Relaxed structures: InGaS2

In InGaS2, a fraction x of the S atoms was replaced by Te. Every composition used one cell of 8 atoms with 4 of these sites, and the atoms and the lattice relaxed.

InGaS2 (R3m), relaxed in PBE+D3(BJ):
{"group": "R3m", "cell": {"a": 3.742, "c": 23.46}, "sites": [["Ga", "3a", 0, 0, 0.1148], ["In", "3a", 0, 0, 0.0028], ["S", "3a", 0, 0, 0.6154], ["S", "3a", 0, 0, 0.8247]]}

InGaTeS (R3m), relaxed in PBE+D3(BJ):
{"group": "R3m", "cell": {"a": 4.009, "c": 23.993}, "sites": [["Ga", "3a", 0, 0, 0.1178], ["In", "3a", 0, 0, 0.0084], ["S", "3a", 0, 0, 0.8212], ["Te", "3a", 0, 0, 0.6103]]}

InGaTe2 (R3m), relaxed in PBE+D3(BJ):
{"group": "R3m", "cell": {"a": 4.258, "c": 24.739}, "sites": [["Ga", "3a", 0, 0, 0.1117], ["In", "3a", 0, 0, 0.0057], ["Te", "3a", 0, 0, 0.6146], ["Te", "3a", 0, 0, 0.8258]]}
